Relaxed structures: NaBiTeSe

In NaBiTeSe, one Na atom in 8 (5-fold site) was replaced by Co or Pb. All runs used one cell of 32 atoms, in which the atoms and the lattice relaxed.

NaBiTeSe (P3m1), relaxed in PBE (VASP):
{"group": "P3m1", "cell": {"a": 5.178, "c": 13.388}, "sites": [["Bi", "1a", 0, 0, 0.2482], ["Bi", "1a", 0, 0, 0.7487], ["Na", "1b", "1/3", "2/3", 0.4483], ["Na", "1b", "1/3", "2/3", 0.9903], ["Se", "1a", 0, 0, 0.4424], ["Se", "1b", "1/3", "2/3", 0.2172], ["Te", "1a", 0, 0, 0.9608], ["Te", "1b", "1/3", "2/3", 0.6942]]}

Co substituting for Na (5-fold site) in NaBiTeSe (P3m1), 1 in 8, spin-polarized, relaxed in PBE (VASP):
{"group": "P3m1", "cell": {"a": 10.332, "c": 13.195}, "sites": [["Bi", "1b", "1/3", "2/3", 0.252], ["Bi", "1b", "1/3", "2/3", 0.746], ["Bi", "3d", 0.3135, 0.1568, 0.2471], ["Bi", "3d", 0.3342, 0.1671, 0.7413], ["Co", "1a", 0, 0, 0.4728], ["Na", "1a", 0, 0, 0.9725], ["Na", "3d", 0.0085, 0.5042, 0.4506], ["Na", "3d", 0.5004, 0.0008, 0.9989], ["Se", "1a", 0, 0, 0.1969], ["Se", "1b", "1/3", "2/3", 0.4502], ["Se", "3d", 0.2672, 0.1336, 0.4464], ["Se", "3d", 0.5029, 0.0057, 0.2277], ["Te", "1a", 0, 0, 0.6712], ["Te", "1b", "1/3", "2/3", 0.9615], ["Te", "3d", 0.3332, 0.1666, 0.9567], ["Te", "3d", 0.5002, 0.0004, 0.6902]]}

Pb substituting for Na (5-fold site) in NaBiTeSe (P3m1), 1 in 8, spin-polarized, relaxed in PBE (VASP):
{"group": "P3m1", "cell": {"a": 10.423, "c": 13.226}, "sites": [["Bi", "1b", "1/3", "2/3", 0.2483], ["Bi", "1b", "1/3", "2/3", 0.748], ["Bi", "3d", 0.3392, 0.1696, 0.2406], ["Bi", "3d", 0.3393, 0.1696, 0.7498], ["Na", "1a", 0, 0, 0.9832], ["Na", "3d", 0.0007, 0.5003, 0.9877], ["Na", "3d", 0.0046, 0.5023, 0.4486], ["Pb", "1a", 0, 0, 0.4522], ["Se", "1a", 0, 0, 0.2157], ["Se", "1b", "1/3", "2/3", 0.446], ["Se", "3d", 0.3334, 0.1667, 0.4425], ["Se", "3d", 0.5002, 0.0003, 0.2165], ["Te", "1a", 0, 0, 0.7029], ["Te", "1b", "1/3", "2/3", 0.9633], ["Te", "3d", 0.0011, 0.5005, 0.695], ["Te", "3d", 0.3336, 0.1668, 0.966]]}
